Relaxed structures: Y2Pt3CuGe4

One point defect at a time was put into Y2Pt3CuGe4: Ge vacancy (site 1 of 3); Y vacancy. The perfect cell has 30 atoms. Its lattice was held, and the atoms relaxed.

Y2Pt3CuGe4 (P-4m2), relaxed in r2SCAN+SOC:
{"group": "P-4m2", "cell": {"a": 4.198, "c": 10.256}, "sites": [["Cu", "1b", 0.5, 0.5, 0], ["Ge", "1c", 0.5, 0.5, 0.5], ["Ge", "1d", 0, 0, 0.5], ["Ge", "2g", 0, 0.5, 0.1316], ["Pt", "1a", 0, 0, 0], ["Pt", "2g", 0, 0.5, 0.3691], ["Y", "2g", 0, 0.5, 0.7583]]}

A neutral Ge vacancy (site 1 of 3) in Y2Pt3CuGe4 (P-4m2), 30-atom cell, relaxed in r2SCAN:
{"group": "C222", "cell": {"a": 5.949, "b": 17.846, "c": 10.242}, "sites": [["Cu", "2a", 0, 0, 0], ["Cu", "4g", 0, 0.3336, 0], ["Ge", "2c", 0, 0.5, 0.5], ["Ge", "4h", 0, 0.161, 0.5], ["Ge", "4h", 0, 0.3348, 0.5], ["Ge", "4k", 0.25, 0.25, 0.8656], ["Ge", "8l", 0.2477, 0.0829, 0.1322], ["Pt", "2b", 0, 0.5, 0], ["Pt", "4g", 0, 0.1671, 0], ["Pt", "4k", 0.25, 0.25, 0.626], ["Pt", "8l", 0.2449, 0.08, 0.3694], ["Y", "4k", 0.25, 0.25, 0.2474], ["Y", "8l", 0.2495, 0.4176, 0.7518]]}

A neutral Ge vacancy (site 1 of 3) in Y2Pt3CuGe4 (P-4m2), 30-atom cell, relaxed in PBEsol:
{"group": "C222", "cell": {"a": 5.899, "b": 17.697, "c": 10.242}, "sites": [["Cu", "2a", 0, 0, 0], ["Cu", "4g", 0, 0.3341, 0], ["Ge", "2c", 0, 0.5, 0.5], ["Ge", "4h", 0, 0.162, 0.5], ["Ge", "4h", 0, 0.3361, 0.5], ["Ge", "4k", 0.25, 0.25, 0.8663], ["Ge", "8l", 0.2479, 0.0829, 0.1333], ["Pt", "2b", 0, 0.5, 0], ["Pt", "4g", 0, 0.1665, 0], ["Pt", "4k", 0.25, 0.25, 0.6276], ["Pt", "8l", 0.2385, 0.0781, 0.3698], ["Y", "4k", 0.25, 0.25, 0.2469], ["Y", "8l", 0.2467, 0.4169, 0.7525]]}

A neutral Y vacancy in Y2Pt3CuGe4 (P-4m2), 30-atom cell, relaxed in r2SCAN:
29
Lattice="-4.2063 -4.2063 0 -4.2063 8.4127 0 0 0 -10.2418" pbc="T T T"
Pt -4.206 0 -10.226
Cu -2.103 2.103 -10.232
Ge -2.088 -0.002 -8.893
Ge -6.31 4.206 -8.898
Ge -2.119 4.208 -8.893
Y -4.206 -2.117 -7.732
Y -4.207 2.117 -7.732
Pt -6.31 4.206 -6.468
Pt -6.274 -0.036 -6.446
Pt -2.139 0.036 -6.446
Ge -6.33 2.097 -5.168
Ge -4.202 4.229 -5.161
Ge -6.289 6.316 -5.168
Ge -4.21 8.39 -5.161
Ge -4.206 0 -5.073
Ge -2.103 2.103 -5.071
Pt -4.185 -2.126 -3.773
Pt -4.227 2.126 -3.773
Pt -4.206 6.309 -3.766
Y -6.309 0.008 -2.489
Y -2.103 -0.008 -2.489
Y -6.31 4.206 -2.537
Ge -4.214 -2.09 -1.335
Ge -4.199 2.09 -1.335
Ge -4.206 6.309 -1.318
Pt -4.189 -4.174 -0.001
Cu -6.316 2.108 -0.012
Pt -4.224 4.174 -0.001
Cu -6.303 6.305 -0.012

A neutral Y vacancy in Y2Pt3CuGe4 (P-4m2), 30-atom cell, relaxed in PBEsol:
29
Lattice="-4.1713 -4.1713 0 -4.1713 8.3426 0 0 0 -10.2425" pbc="T T T"
Pt -4.171 0 -10.219
Cu -2.086 2.086 -10.228
Ge -2.063 -0.012 -8.897
Ge -6.257 4.171 -8.896
Ge -2.108 4.183 -8.897
Y -4.177 -2.094 -7.741
Y -4.165 2.094 -7.741
Pt -6.22 -0.034 -6.468
Pt -2.123 0.034 -6.468
Pt -6.257 4.171 -6.486
Ge -6.271 2.081 -5.163
Ge -4.166 4.189 -5.161
Ge -6.243 6.262 -5.163
Ge -4.176 8.324 -5.161
Ge -4.171 0 -5.07
Ge -2.086 2.086 -5.071
Pt -4.153 -2.109 -3.751
Pt -4.189 2.109 -3.751
Pt -4.171 6.257 -3.753
Y -6.257 0.008 -2.479
Y -2.086 -0.008 -2.479
Y -6.257 4.171 -2.534
Ge -4.183 -2.069 -1.333
Ge -4.159 2.069 -1.333
Ge -4.171 6.257 -1.323
Pt -4.154 -4.142 -0.005
Cu -6.256 2.096 -0.021
Pt -4.188 4.142 -0.005
Cu -6.258 6.247 -0.021

A neutral Y vacancy in Y2Pt3CuGe4 (P-4m2), 30-atom cell, relaxed in r2SCAN+SOC:
29
Lattice="-4.1976 -4.1976 0 -4.1976 8.3952 0 0 0 -10.2563" pbc="T T T"
Pt -4.198 0 -10.24
Cu -2.099 2.099 -10.246
Ge -2.083 0 -8.901
Ge -6.296 4.198 -8.908
Ge -2.115 4.197 -8.901
Y -4.196 -2.114 -7.743
Y -4.199 2.114 -7.743
Pt -6.259 -0.037 -6.455
Pt -2.136 0.037 -6.455
Pt -6.296 4.198 -6.479
Ge -6.315 2.093 -5.176
Ge -4.193 4.218 -5.17
Ge -6.277 6.302 -5.176
Ge -4.202 8.375 -5.17
Ge -4.198 0 -5.077
Ge -2.099 2.099 -5.074
Pt -4.176 -2.121 -3.774
Pt -4.219 2.121 -3.774
Pt -4.198 6.296 -3.775
Y -6.298 0.007 -2.497
Y -2.097 -0.007 -2.497
Y -6.296 4.198 -2.542
Ge -4.205 -2.086 -1.338
Ge -4.191 2.086 -1.338
Ge -4.198 6.296 -1.327
Pt -4.182 -4.167 -0.002
Cu -6.305 2.102 -0.012
Pt -4.213 4.167 -0.002
Cu -6.288 6.293 -0.012
